W3GeO8 (Immm)

W3GeO8 was built from GeO2 (P42/mnm) by replacing 75% of the Ge by W in an ordered pattern.

The geometry is from PBEsol (VASP, 520 eV cutoff) under symmetry constraints. Values from the machine-learned potential PET-OMAD-S follow a separate relaxation.

Computing times, on virtual CPUs of a shared Intel Xeon server
Method | k-points | One run
PBEsol (VASP) | 8×8×8 | 3.6 min on 2 CPUs
PET-OMAD-S | n/a | under 1 s on 1 CPU
One run is the wall time to compute the 12-atom cell from scratch, at fixed geometry with those k-points, plus any analysis of its bands, orbitals and charges, which differs between methods.

The density of states is a broadened average over interpolated bands, and can be 20% or more from the value at the Fermi level itself.

Property | PBEsol | PET-OMAD-S
Formation energy (eV/atom) | −1.837 | n/a
Volume per atom (Å³) | 10.70 | 10.71
Bulk modulus (GPa) | 261 | 240
Density of states within 0.4 eV of E_F (states/eV per atom) | 0.34 | n/a
Shear modulus (GPa) | 101 | 78
Debye temperature from elasticity (K) | 489 | 429

It has no band gap in PBEsol, and the states at the Fermi level are mainly W d.

At 0 K, PBEsol finds it unstable, with imaginary vibration at the zone centre (down to 226i cm⁻¹).

The crystal is orthorhombic (Immm). Its primitive cell in POSCAR format:
W3GeO8
1.0
4.6518 0.1029 2.9686
0.1029 4.6518 2.9686
-0.1029 -4.6518 2.9686
O W Ge
8 3 1
Direct
0.7245 0 0.2755
0.6985 0.5 0.8015
0.8071 0.9534 0.7605
0.8071 0.4324 0.2395
0.2755 0 0.7245
0.3015 0.5 0.1985
0.1929 0.5676 0.7605
0.1929 0.0466 0.2395
0.5 0.2212 0.7212
0.5 0.7788 0.2788
0 0.5 0.5
0 0 0